Relaxed structures: Pb2Bi2Te5

In Pb2Bi2Te5, one Bi atom in 8 (site 2 of 2) was replaced by Zn or Sn. All runs used one cell of 36 atoms, in which the atoms and the lattice relaxed.

Sn substituting for Bi (site 2 of 2) in Pb2Bi2Te5 (Cm), 1 in 8, relaxed in PBEsol:
36
Lattice="9.006 -2.8695 -6.9546 -3.824 -8.644 6.9546 -3.7919 -8.6296 -7.0658" pbc="T T T"
Te 3.833 -12.121 -9.825
Te 2.814 -16.034 -8.475
Te 0.229 -10.289 -8.475
Bi 1.367 -13.231 -8.326
Bi 6.552 -7.427 -8.247
Te 3.864 -8.644 -7.071
Te 2.65 -12.653 -5.592
Te 0.051 -6.9 -5.648
Bi 1.263 -9.816 -5.489
Bi 6.359 -4.061 -5.451
Pb -0.027 -13.858 -4.325
Pb -2.63 -8.107 -4.327
Pb 5.062 -8.132 -4.252
Te 1.382 -16.689 -4.198
Te -1.212 -10.926 -4.198
Te 3.895 -5.17 -4.152
Te -2.586 -15.01 -2.928
Te 2.293 -8.734 -2.821
Te 0.165 -4.006 -2.821
Te 1.517 -13.163 -1.459
Bi -4.991 -16.092 -1.418
Te -1.144 -7.438 -1.438
Bi 0.143 -10.329 -1.293
Pb -1.123 -14.351 -0.225
Pb -3.714 -8.594 -0.181
Te -2.55 -11.533 -0.117
Te 5.137 -11.534 -0.104
Pb 4.014 -8.596 -0.146
Pb 1.409 -2.809 -0.146
Te 2.533 -5.783 -0.024
Te 1.336 -9.748 1.407
Te -1.229 -4.05 1.407
Bi -5.152 -12.703 1.466
Sn -0.105 -6.97 1.492
Pb -1.372 -10.977 2.702
Te -2.541 -8.067 2.794
